Relaxed structures: CsKPH

In CsKPH, every P atom was replaced by As or Sb. Each began in the structure of CsKPH, and the atoms and the lattice relaxed within its symmetry.

CsKPH (P3m1), relaxed in PBEsol (Quantum ESPRESSO) (doubtful: two programs disagree under PBEsol):
{"group": "P3m1", "cell": {"a": 5.456, "c": 4.641}, "sites": [["Cs", "1b", "1/3", "2/3", 0.0418], ["H", "1a", 0, 0, 0.7616], ["K", "1c", "2/3", "1/3", 0.575], ["P", "1a", 0, 0, 0.4461]]}

CsKPH (P3m1), relaxed in BEEF-vdW (VASP):
{"group": "P3m1", "cell": {"a": 5.602, "c": 5.104}, "sites": [["Cs", "1b", "1/3", "2/3", 0.0697], ["H", "1a", 0, 0, 0.7321], ["K", "1c", "2/3", "1/3", 0.5746], ["P", "1a", 0, 0, 0.4481]]}

CsKPH (P3m1), relaxed in B1WC (VASP):
{"group": "P3m1", "cell": {"a": 5.472, "c": 4.695}, "sites": [["Cs", "1b", "1/3", "2/3", 0.0439], ["H", "1a", 0, 0, 0.7596], ["K", "1c", "2/3", "1/3", 0.5706], ["P", "1a", 0, 0, 0.4504]]}

CsKPH (P3m1), relaxed in LDA (SIESTA) (doubtful: it relaxed to a cell whose proportions differ from the given one's by over 8%):
{"group": "P3m1", "cell": {"a": 5.369, "c": 4.39}, "sites": [["Cs", "1b", "1/3", "2/3", 0.02], ["H", "1a", 0, 0, 0.7768], ["K", "1c", "2/3", "1/3", 0.5899], ["P", "1a", 0, 0, 0.4377]]}

CsKAsH (P3m1), relaxed in PBEsol (Quantum ESPRESSO) (doubtful: two programs disagree under PBEsol):
{"group": "P3m1", "cell": {"a": 5.588, "c": 4.65}, "sites": [["As", "1a", 0, 0, 0.4405], ["Cs", "1b", "1/3", "2/3", 0.0287], ["H", "1a", 0, 0, 0.7795], ["K", "1c", "2/3", "1/3", 0.5759]]}

CsKAsH (P3m1), relaxed in r2SCAN (VASP) (doubtful: two programs disagree under PBEsol):
{"group": "P3m1", "cell": {"a": 5.648, "c": 4.848}, "sites": [["As", "1a", 0, 0, 0.4471], ["Cs", "1b", "1/3", "2/3", 0.0324], ["H", "1a", 0, 0, 0.7671], ["K", "1c", "2/3", "1/3", 0.5779]]}

CsKAsH (P3m1), relaxed in BEEF-vdW (VASP):
{"group": "P3m1", "cell": {"a": 5.764, "c": 5.134}, "sites": [["As", "1a", 0, 0, 0.4469], ["Cs", "1b", "1/3", "2/3", 0.0549], ["H", "1a", 0, 0, 0.7527], ["K", "1c", "2/3", "1/3", 0.57]]}

CsKAsH (P3m1), relaxed in B1WC (VASP):
{"group": "P3m1", "cell": {"a": 5.6, "c": 4.711}, "sites": [["As", "1a", 0, 0, 0.4465], ["Cs", "1b", "1/3", "2/3", 0.0315], ["H", "1a", 0, 0, 0.7773], ["K", "1c", "2/3", "1/3", 0.5692]]}

CsKAsH (P3m1), relaxed in LDA (SIESTA) (doubtful: it relaxed to a cell whose proportions differ from the given one's by over 8%):
{"group": "P3m1", "cell": {"a": 5.484, "c": 4.417}, "sites": [["As", "1a", 0, 0, 0.4278], ["Cs", "1b", "1/3", "2/3", 0.012], ["H", "1a", 0, 0, 0.7878], ["K", "1c", "2/3", "1/3", 0.5969]]}

CsKSbH (P3m1), relaxed in PBEsol (Quantum ESPRESSO) (doubtful: two programs disagree under PBEsol):
{"group": "P3m1", "cell": {"a": 5.886, "c": 4.726}, "sites": [["Cs", "1b", "1/3", "2/3", 0.005], ["H", "1a", 0, 0, 0.8088], ["K", "1c", "2/3", "1/3", 0.5763], ["Sb", "1a", 0, 0, 0.4344]]}

CsKSbH (P3m1), relaxed in r2SCAN (VASP) (doubtful: two programs disagree under PBEsol):
{"group": "P3m1", "cell": {"a": 5.979, "c": 4.989}, "sites": [["Cs", "1b", "1/3", "2/3", 0.012], ["H", "1a", 0, 0, 0.7976], ["K", "1c", "2/3", "1/3", 0.5698], ["Sb", "1a", 0, 0, 0.4452]]}

CsKSbH (P3m1), relaxed in BEEF-vdW (VASP):
{"group": "P3m1", "cell": {"a": 6.117, "c": 5.188}, "sites": [["Cs", "1b", "1/3", "2/3", 0.0219], ["H", "1a", 0, 0, 0.7994], ["K", "1c", "2/3", "1/3", 0.5453], ["Sb", "1a", 0, 0, 0.458]]}

CsKSbH (P3m1), relaxed in B1WC (VASP):
{"group": "P3m1", "cell": {"a": 5.922, "c": 4.808}, "sites": [["Cs", "1b", "1/3", "2/3", 0.0092], ["H", "1a", 0, 0, 0.8094], ["K", "1c", "2/3", "1/3", 0.5626], ["Sb", "1a", 0, 0, 0.4434]]}

CsKSbH (P3m1), relaxed in LDA (SIESTA):
{"group": "P3m1", "cell": {"a": 5.765, "c": 4.53}, "sites": [["Cs", "1b", "1/3", "2/3", 0.9897], ["H", "1a", 0, 0, 0.8125], ["K", "1c", "2/3", "1/3", 0.605], ["Sb", "1a", 0, 0, 0.4173]]}

CsKAsH (P3m1), held on the lattice of CsKPH, relaxed in HSE06 (VASP) (doubtful: two programs disagree under PBEsol):
{"group": "P3m1", "cell": {"a": 5.535, "c": 4.97}, "sites": [["As", "1a", 0, 0, 0.4411], ["Cs", "1b", "1/3", "2/3", 0.0486], ["H", "1a", 0, 0, 0.7539], ["K", "1c", "2/3", "1/3", 0.5809]]}

CsKAsH (P3m1), held on the lattice of CsKPH, relaxed in PBEsol (Quantum ESPRESSO) (doubtful: two programs disagree under PBEsol):
{"group": "P3m1", "cell": {"a": 5.456, "c": 4.642}, "sites": [["As", "1a", 0, 0, 0.4315], ["Cs", "1b", "1/3", "2/3", 0.0272], ["H", "1a", 0, 0, 0.7712], ["K", "1c", "2/3", "1/3", 0.5946]]}

CsKAsH (P3m1), held on the lattice of CsKPH, relaxed in r2SCAN (VASP) (doubtful: two programs disagree under PBEsol):
{"group": "P3m1", "cell": {"a": 5.528, "c": 4.792}, "sites": [["As", "1a", 0, 0, 0.4382], ["Cs", "1b", "1/3", "2/3", 0.0283], ["H", "1a", 0, 0, 0.7621], ["K", "1c", "2/3", "1/3", 0.5959]]}

CsKAsH (P3m1), held on the lattice of CsKPH, relaxed in BEEF-vdW (VASP):
{"group": "P3m1", "cell": {"a": 5.602, "c": 5.1}, "sites": [["As", "1a", 0, 0, 0.4383], ["Cs", "1b", "1/3", "2/3", 0.0528], ["H", "1a", 0, 0, 0.7464], ["K", "1c", "2/3", "1/3", 0.587]]}

CsKAsH (P3m1), held on the lattice of CsKPH, relaxed in B1WC (VASP):
{"group": "P3m1", "cell": {"a": 5.47, "c": 4.701}, "sites": [["As", "1a", 0, 0, 0.4363], ["Cs", "1b", "1/3", "2/3", 0.0306], ["H", "1a", 0, 0, 0.7682], ["K", "1c", "2/3", "1/3", 0.5895]]}

CsKAsH (P3m1), held on the lattice of CsKPH, relaxed in LDA (SIESTA) (doubtful: it relaxed to a cell whose proportions differ from the given one's by over 8%):
{"group": "P3m1", "cell": {"a": 5.366, "c": 4.393}, "sites": [["As", "1a", 0, 0, 0.419], ["Cs", "1b", "1/3", "2/3", 0.0087], ["H", "1a", 0, 0, 0.7808], ["K", "1c", "2/3", "1/3", 0.6161]]}
